Relaxed structures: TiGeSi

Films of TiGeSi with (100) faces were cut to different thicknesses. Each has the bulk's composition, and bare surfaces. Indices refer to the conventional cell of the ordered crystal (Fdd2). The in-plane lattice was held at the bulk's, and all atoms relaxed.

The (100) surface of TiGeSi (Fdd2), 7.3 Å film, relaxed in PBEsol (GPAW):
18
Lattice="6.0072 0.0003 0 -0.1868 6.0043 0 0 0 19.1016" pbc="T T F"
Ge 3.531 0.492 6.42
Si 5.398 2.236 6.558
Ti 1.347 4.587 6.625
Ge 3.406 3.411 7.53
Si 5.375 5.727 7.631
Ti 1.481 1.515 7.754
Ge 0.4 3.536 8.902
Si 2.304 5.517 8.913
Ti 4.405 1.5 9.039
Ti 4.312 4.503 10.062
Ge 0.494 0.534 10.2
Si 2.397 2.515 10.188
Ti 1.387 4.517 11.347
Si 5.468 2.725 11.471
Ge 3.499 0.409 11.572
Ti 1.44 1.585 12.476
Si 5.305 5.238 12.543
Ge 3.438 3.494 12.682
